Computed properties of Cs2I3Br (Cm)

Cs2I3Br was derived from CsBr2 (C2/m) by replacing 75% of the Br by I in an ordered pattern.

How was it computed?
Our DFT code relaxed the cell in HSE06, with our DFT code's soft PAW datasets, plane waves to 420 eV, Gaussian smearing of 0.02 eV, and energies, forces and stresses corrected to twice the k-points along each axis by r2SCAN's change. A copy was also relaxed with r2SCAN (our DFT code).

Computing times, on virtual CPUs of a shared Intel Xeon server
Method | k-points | One run
HSE06 (our DFT code) | 3×3×2 | 3.4 min on 1 CPU
r2SCAN (our DFT code) | 5×5×3 | 6 min on 1 CPU
mTASK (VASP) | 5×5×3 | not given
CAM-B3LYP (our DFT code) | 3×3×2 | 3.5 min on 1 CPU
HSE06+BSE (VASP) | 5×5×3 | not given
One run is the wall time to compute the 6-atom cell from scratch, at fixed geometry with those k-points, plus any analysis of its bands, orbitals and charges, which differs between methods. Semilocal runs correct the energies, forces and stresses of HSE06 (our DFT code) and CAM-B3LYP (our DFT code) for a coarse k-mesh, and a single run's time leaves them out. The time of a method with +BSE in its name includes its semilocal bands and screening, but not the run whose gap it borrows.

An atom moved by 0.9 Å as the cell relaxed, so its bonds may not be those that it was built with. Spin-orbit coupling is left out of the properties listed below, though the crystal holds I. The formation energy's elemental references include the Br2 molecule and the I2 molecule. The HSE06 k-mesh is coarse, which can put its gap about 0.05 eV off. A review of the runs doubts the band gap from CAM-B3LYP (our DFT code), as the step to a band edge, which was taken from another method's bands, may not hold here.

Where are the atoms?
The crystal is monoclinic (Cm). Its primitive cell in extended XYZ format, in Å:
6
Lattice="4.8745 -3.5831 0.1609 4.8745 3.5831 0.1609 0.074 0 9.7478" pbc="T T T"
I 0.95 0 5.814
I 8.735 0 4.129
I 3.242 0 8.187
Br 6.599 0 1.862
Cs 2.93 0 2.252
Cs 7.013 0 7.964

What does the calculation predict?
Property | Method and value
Band gap (eV) | HSE06 gives 2.83, r2SCAN gives 2.14
Formation energy (eV/atom) | HSE06 gives −1.300, r2SCAN gives −1.429
Volume per atom (Å³) | HSE06 gives 56.74, r2SCAN gives 55.33
Bulk modulus (GPa) | HSE06 gives 7, r2SCAN gives 8

In HSE06 the gap is nearly direct. CAM-B3LYP typically makes a semiconductor's gap 2.5 eV too wide. The hybrid CAM-B3LYP in our DFT code disagrees on the band gap, giving 5.42 eV. Excitons were added by the Bethe-Salpeter equation (HSE06+BSE, in VASP), on r2SCAN bands moved rigidly to the gap of HSE06. In tests, such excitons' binding energies lay 10 to 90% above those of published calculations. The ions are held still. In a polar crystal their screening weakens the real binding, at times severalfold if it is well under 1 eV. HSE06's gap is often 1 to 3 eV too narrow in a wide-gap crystal, and about 1 eV in a thin film, which puts the excitons too low by as much, and an index up to 15% too high. In HSE06+BSE, the lowest direct exciton's binding energy is 1.66 eV and the lowest bright exciton's energy is 2.01 eV. The binding energy counts from the smallest direct gap, and that exciton is dark or weak.

What is known of its stability?
At 0 K, PBEsol in our DFT code finds a vibration that is very soft or unstable, though the hybrid CAM-B3LYP in our DFT code finds no imaginary vibration at the zone centre.